Relaxed structures: ZrW2

One point defect at a time was put into ZrW2: Zr vacancy; W vacancy; Zr-on-W antisite. The perfect cell has 24 atoms. Its lattice was held, and the atoms relaxed.

A neutral W vacancy in ZrW2 (Fd-3m), 24-atom cell, relaxed in r2SCAN (VASP):
{"group": "R-3m", "cell": {"a": 10.798, "c": 13.225}, "sites": [["W", "9d", 0, 0.5, 0.5], ["W", "18f", 0, 0.2511, 0], ["W", "18h", 0.0813, 0.1626, 0.6627], ["Zr", "6c", 0, 0, 0.1269], ["Zr", "18h", 0.008, 0.504, 0.8759]]}

A neutral W vacancy in ZrW2 (Fd-3m), 24-atom cell, relaxed in PBE (VASP):
{"group": "R-3m", "cell": {"a": 10.829, "c": 13.263}, "sites": [["W", "9d", 0, 0.5, 0.5], ["W", "18f", 0, 0.2511, 0], ["W", "18h", 0.0814, 0.1628, 0.6621], ["Zr", "6c", 0, 0, 0.127], ["Zr", "18h", 0.0078, 0.5039, 0.8759]]}

A neutral Zr-on-W antisite in ZrW2 (Fd-3m), 24-atom cell, relaxed in r2SCAN (VASP):
{"group": "R-3m", "cell": {"a": 10.798, "c": 13.225}, "sites": [["W", "9d", 0, 0.5, 0.5], ["W", "18f", 0, 0.2499, 0], ["W", "18h", 0.0838, 0.1675, 0.6709], ["Zr", "3b", 0, 0, 0.5], ["Zr", "6c", 0, 0, 0.1233], ["Zr", "18h", 0.0031, 0.5016, 0.875]]}

A neutral Zr-on-W antisite in ZrW2 (Fd-3m), 24-atom cell, relaxed in PBE (VASP):
{"group": "R-3m", "cell": {"a": 10.829, "c": 13.263}, "sites": [["W", "9d", 0, 0.5, 0.5], ["W", "18f", 0, 0.25, 0], ["W", "18h", 0.0837, 0.1675, 0.6708], ["Zr", "3b", 0, 0, 0.5], ["Zr", "6c", 0, 0, 0.1233], ["Zr", "18h", 0.0031, 0.5016, 0.8749]]}
